Relaxed structures: Ca6Sn2O

Films of Ca6Sn2O with (111) faces were cut to different thicknesses. Each has the bulk's composition, and bare surfaces. Indices refer to the conventional cell of the ordered crystal (Fm-3m). The in-plane lattice was held at the bulk's, and all atoms relaxed.

Ca6Sn2O (Fm-3m), relaxed in PBEsol:
{"group": "Fm-3m", "cell": {"a": 9.741}, "sites": [["Ca", "24e", 0, 0, 0.2444], ["O", "4a", 0, 0, 0], ["Sn", "8c", 0.25, 0.25, 0.25]]}

The (111) surface of Ca6Sn2O (Fm-3m), 5.6 Å film, relaxed in r2SCAN:
9
Lattice="6.9518 0 0 -3.4759 6.0205 0 0 0 15.8119" pbc="T T F"
Ca -1.706 3.029 6.502
Ca 1.705 3.029 6.502
Ca 0 5.983 6.502
Sn 0 0 6.725
O 0 4.014 7.906
Sn 3.476 2.007 9.087
Ca 0 2.044 9.31
Ca -1.706 4.998 9.31
Ca 1.705 4.998 9.31

The (111) surface of Ca6Sn2O (Fm-3m), 5.6 Å film, relaxed in PBEsol:
9
Lattice="6.8878 0 0 -3.4439 5.965 0 0 0 15.8119" pbc="T T F"
Ca -1.685 3.004 6.507
Ca 1.685 3.004 6.507
Ca 0 5.922 6.507
Sn 0 0 6.746
O 0 3.977 7.906
Sn 3.444 1.988 9.066
Ca 0 2.031 9.305
Ca -1.685 4.95 9.305
Ca 1.685 4.95 9.305

The (111) surface of Ca6Sn2O (Fm-3m), 11.2 Å film, relaxed in r2SCAN:
18
Lattice="6.9518 0 0 -3.4759 6.0205 0 0 0 21.4356" pbc="T T F"
Ca -1.727 3.016 6.481
Ca 1.727 3.016 6.481
Ca 0 6.008 6.481
Sn 0 0 6.578
O 0 4.014 7.818
Sn 3.476 2.007 9.249
Ca 0 2.053 9.259
Ca -1.698 4.994 9.259
Ca 1.698 4.994 9.259
Ca 1.778 1.026 12.177
Ca 5.174 1.026 12.177
Sn 0 4.014 12.187
Ca 3.476 3.968 12.177
O 3.476 2.007 13.617
Sn 0 0 14.858
Ca 3.476 0.012 14.954
Ca 1.748 3.004 14.954
Ca 5.203 3.004 14.954

The (111) surface of Ca6Sn2O (Fm-3m), 11.2 Å film, relaxed in PBEsol:
18
Lattice="6.8878 0 0 -3.4439 5.965 0 0 0 21.4356" pbc="T T F"
Ca -1.703 2.993 6.51
Ca 1.703 2.993 6.51
Ca 0 5.943 6.51
Sn 0 0 6.62
O 0 3.977 7.856
Ca 0 2.036 9.276
Sn 3.444 1.988 9.252
Ca -1.681 4.947 9.276
Ca 1.681 4.947 9.276
Ca 1.763 1.018 12.16
Ca 5.125 1.018 12.16
Ca 3.444 3.929 12.16
Sn 0 3.977 12.184
O 3.444 1.988 13.579
Sn 0 0 14.815
Ca 3.444 0.021 14.926
Ca 1.741 2.972 14.926
Ca 5.147 2.972 14.926

The (111) surface of Ca6Sn2O (Fm-3m), 16.9 Å film, relaxed in r2SCAN:
27
Lattice="6.9518 0 0 -3.4759 6.0205 0 0 0 27.0593" pbc="T T F"
Ca -1.73 3.015 6.456
Ca 1.73 3.015 6.456
Ca 0 6.011 6.456
Sn 0 0 6.554
O 0 4.014 7.783
Sn 3.476 2.007 9.229
Ca 0 2.055 9.234
Ca -1.696 4.993 9.234
Ca 1.696 4.993 9.234
Ca 1.776 1.025 12.146
Ca 5.176 1.025 12.146
Sn 0 4.014 12.096
Ca 3.476 3.97 12.146
O 3.476 2.007 13.53
Ca 3.476 0.044 14.913
Ca 1.776 2.988 14.913
Ca 5.176 2.988 14.913
Sn 0 0 14.963
Ca 0 1.959 17.825
Sn 3.476 2.007 17.831
Ca -1.78 5.041 17.825
Ca 1.78 5.041 17.825
O 0 0 19.276
Sn 0 4.014 20.506
Ca 1.73 0.999 20.603
Ca 5.222 0.999 20.603
Ca 3.476 4.023 20.603

The (111) surface of Ca6Sn2O (Fm-3m), 16.9 Å film, relaxed in PBEsol:
27
Lattice="6.8878 0 0 -3.4439 5.965 0 0 0 27.0593" pbc="T T F"
Ca -1.705 2.993 6.509
Ca 1.705 2.993 6.509
Ca 0 5.945 6.509
Sn 0 0 6.621
O 0 3.977 7.847
Ca 0 2.037 9.277
Sn 3.444 1.988 9.26
Ca -1.68 4.946 9.277
Ca 1.679 4.946 9.277
Sn 0 3.977 12.109
Ca 1.759 1.015 12.157
Ca 5.129 1.015 12.157
Ca 3.444 3.934 12.157
O 3.444 1.988 13.53
Ca 3.444 0.042 14.902
Ca 1.759 2.961 14.902
Ca 5.129 2.961 14.902
Sn 0 0 14.95
Ca 0 1.939 17.783
Sn 3.444 1.988 17.799
Ca -1.764 4.995 17.783
Ca 1.764 4.995 17.783
O 0 0 19.213
Sn 0 3.977 20.439
Ca 1.705 0.984 20.55
Ca 5.183 0.984 20.55
Ca 3.444 3.997 20.55

The (111) surface of Ca6Sn2O (Fm-3m), 22.5 Å film, relaxed in r2SCAN:
36
Lattice="6.9518 0 0 -3.4759 6.0205 0 0 0 32.683" pbc="T T F"
Ca -1.732 3.014 6.43
Ca 1.732 3.014 6.43
Ca 0 6.013 6.43
Sn 0 0 6.534
O 0 4.014 7.758
Sn 3.476 2.007 9.208
Ca 0 2.055 9.207
Ca -1.697 4.993 9.207
Ca 1.697 4.993 9.207
Ca 1.776 1.025 12.119
Ca 5.176 1.025 12.119
Sn 0 4.014 12.076
Ca 3.476 3.97 12.119
O 3.476 2.007 13.5
Sn 0 0 14.927
Ca 3.476 0.048 14.889
Ca 1.779 2.986 14.889
Ca 5.173 2.986 14.889
Ca 0 1.959 17.794
Sn 3.476 2.007 17.756
Ca -1.779 5.041 17.794
Ca 1.779 5.041 17.794
O 0 0 19.183
Ca 1.7 0.981 20.564
Ca 5.252 0.981 20.564
Sn 0 4.014 20.607
Ca 3.476 4.058 20.564
Sn 0 0 23.475
Ca -1.697 3.034 23.476
Ca 1.697 3.034 23.476
Ca 0 5.973 23.476
O 0 4.014 24.925
Sn 3.476 2.007 26.149
Ca 0 2.014 26.253
Ca -1.732 5.014 26.253
Ca 1.732 5.014 26.253

The (111) surface of Ca6Sn2O (Fm-3m), 22.5 Å film, relaxed in PBEsol:
36
Lattice="6.8878 0 0 -3.4439 5.965 0 0 0 32.683" pbc="T T F"
Ca -1.703 2.993 6.51
Ca 1.703 2.993 6.51
Ca 0 5.943 6.51
Sn 0 0 6.607
O 0 3.977 7.851
Ca 0 2.037 9.276
Sn 3.444 1.988 9.263
Ca -1.68 4.947 9.276
Ca 1.68 4.947 9.276
Sn 0 3.977 12.114
Ca 1.759 1.015 12.157
Ca 5.129 1.015 12.157
Ca 3.444 3.934 12.157
O 3.444 1.988 13.524
Sn 0 0 14.941
Ca 3.444 0.046 14.904
Ca 1.761 2.96 14.904
Ca 5.126 2.96 14.904
Sn 3.444 1.988 17.742
Ca 0 1.943 17.779
Ca -1.761 4.994 17.779
Ca 1.761 4.994 17.779
O 0 0 19.159
Ca 1.685 0.973 20.526
Ca 5.203 0.973 20.526
Ca 3.444 4.019 20.526
Sn 0 3.977 20.569
Sn 0 0 23.42
Ca -1.68 3.007 23.407
Ca 1.68 3.007 23.407
Ca 0 5.917 23.407
O 0 3.977 24.832
Sn 3.444 1.988 26.076
Ca 0 2.01 26.173
Ca -1.703 4.96 26.173
Ca 1.703 4.96 26.173
